Relaxed structures: Hf5CrN6

One point defect at a time was put into Hf5CrN6: Hf vacancy (site 1 of 3); N interstitial. The perfect cell has 24 atoms. Its lattice was held, and the atoms relaxed.

Hf5CrN6 (P2/m), spin-polarized, relaxed in PBEsol:
{"group": "P2/m", "cell": {"a": 5.432, "b": 3.152, "c": 7.684, "beta": 90.25}, "sites": [["Cr", "1a", 0, 0, 0], ["Hf", "1e", 0.5, 0.5, 0], ["Hf", "2m", 0.3299, 0, 0.3334], ["Hf", "2n", 0.1651, 0.5, 0.673], ["N", "1c", 0, 0, 0.5], ["N", "1h", 0.5, 0.5, 0.5], ["N", "2m", 0.3278, 0, 0.8386], ["N", "2n", 0.1592, 0.5, 0.1564]]}

Hf5CrN6 (P2/m), spin-polarized, relaxed in r2SCAN (doubtful):
{"group": "P2/m", "cell": {"a": 5.473, "b": 3.167, "c": 7.753, "beta": 90.07}, "sites": [["Cr", "1a", 0, 0, 0], ["Hf", "1e", 0.5, 0.5, 0], ["Hf", "2m", 0.3316, 0, 0.3364], ["Hf", "2n", 0.1672, 0.5, 0.6702], ["N", "1c", 0, 0, 0.5], ["N", "1h", 0.5, 0.5, 0.5], ["N", "2m", 0.326, 0, 0.8395], ["N", "2n", 0.159, 0.5, 0.157]]}

A neutral Hf vacancy (site 1 of 3) in Hf5CrN6 (P2/m), 24-atom cell, spin-polarized, relaxed in PBEsol:
23
Lattice="-5.4317 -3.1525 0.0117 5.4317 -3.1525 -0.0117 -0.0166 3.1525 7.6844" pbc="T T T"
Hf -2.747 -1.576 0.063
N 0.864 -4.729 1.245
N -1.814 -3.183 1.245
N 3.618 -3.122 1.234
N 0.889 -1.576 1.22
Hf -0.877 -1.576 2.439
Hf -0.883 -4.729 2.55
Hf 1.785 -3.18 2.626
Hf 1.785 0.028 2.626
N -0.033 -3.097 3.797
N -2.635 -1.576 3.81
N -0.033 -0.055 3.797
N 2.723 -1.576 3.863
Hf -1.76 -3.171 5.146
Hf -1.76 0.019 5.146
Hf 0.9 -1.576 5.179
N -0.886 -1.576 6.488
N 1.805 -0.056 6.45
N -3.627 0.056 6.462
N -0.924 1.576 6.51
Cr -0.04 0.039 7.615
Cr 5.392 -0.039 7.603
Hf 2.59 1.576 7.603

A neutral Hf vacancy (site 1 of 3) in Hf5CrN6 (P2/m), 24-atom cell, spin-polarized, relaxed in r2SCAN:
23
Lattice="-5.4728 -3.1672 0.0035 5.4728 -3.1672 -0.0035 -0.0049 3.1672 7.753" pbc="T T T"
Hf -2.77 -1.584 0.06
N 0.862 -4.751 1.25
N 0.893 -1.584 1.223
N -1.814 -3.194 1.256
N 3.659 -3.14 1.252
Hf -0.886 -1.584 2.477
Hf -0.887 -4.751 2.599
Hf 1.805 -3.197 2.668
Hf 1.805 0.03 2.668
N -0.03 -3.103 3.826
N -2.646 -1.584 3.837
N -0.03 -0.064 3.826
N 2.744 -1.584 3.904
Hf -1.778 -3.185 5.164
Hf 0.919 -1.584 5.2
Hf -1.778 0.018 5.164
N -0.886 -1.584 6.53
N 1.833 -0.064 6.53
N -3.64 0.064 6.533
N -0.96 1.584 6.566
Cr -0.014 0.033 7.686
Hf 2.646 1.584 7.671
Cr -0.014 3.134 7.686

A neutral N interstitial in Hf5CrN6 (P2/m), 24-atom cell, spin-polarized, relaxed in PBEsol:
25
Lattice="-5.4317 -3.1525 0.0117 5.4317 -3.1525 -0.0117 -0.0166 3.1525 7.6844" pbc="T T T"
Hf -2.669 -1.639 0.017
Cr 0.143 -3.071 0.234
Cr 0.143 -0.207 0.234
N 0.874 -4.792 1.203
N -1.759 -3.193 1.299
N 3.673 -3.238 1.287
N 1.037 -1.639 1.333
Hf 4.567 -1.639 2.509
Hf 1.805 -3.227 2.571
Hf -0.853 -1.639 2.57
Hf 1.805 -0.051 2.571
N -2.725 -1.639 3.846
N 2.643 -1.639 3.834
N 0.013 -3.247 3.859
N 0.013 -0.031 3.859
Hf 3.595 -0.102 5.071
Hf -1.837 -0.024 5.083
Hf 0.8 -1.639 5.235
Hf 0.896 1.513 5.236
N -3.642 -0.06 6.483
N 1.79 -0.066 6.472
N -0.881 1.513 6.48
N -0.781 -2.33 6.628
N -0.781 -0.948 6.628
Hf -2.633 -1.639 7.658

A neutral N interstitial in Hf5CrN6 (P2/m), 24-atom cell, spin-polarized, relaxed in r2SCAN (doubtful):
25
Lattice="-5.4728 -3.1672 0.0035 5.4728 -3.1672 -0.0035 -0.0049 3.1672 7.753" pbc="T T T"
Hf -2.681 -1.647 0.023
Cr 0.13 -3.101 0.179
Cr 0.13 -0.193 0.179
N 0.895 -4.814 1.242
N 3.717 -3.255 1.308
N -1.756 -3.206 1.311
N 1.025 -1.647 1.342
Hf 1.838 -3.242 2.628
Hf -0.892 -1.647 2.649
Hf 4.592 -1.647 2.563
Hf 1.838 -0.052 2.628
N 0.027 -3.266 3.896
N -2.756 -1.647 3.886
N 2.66 -1.647 3.875
N 0.027 -0.028 3.896
Hf 3.627 -0.109 5.1
Hf -1.846 -0.018 5.104
Hf 0.817 -1.647 5.276
Hf 0.933 1.52 5.262
N 1.816 -0.068 6.549
N -0.802 -2.34 6.648
N -0.802 -0.954 6.648
N -3.657 -0.059 6.552
N -0.849 1.52 6.568
Hf -2.618 -1.647 7.719
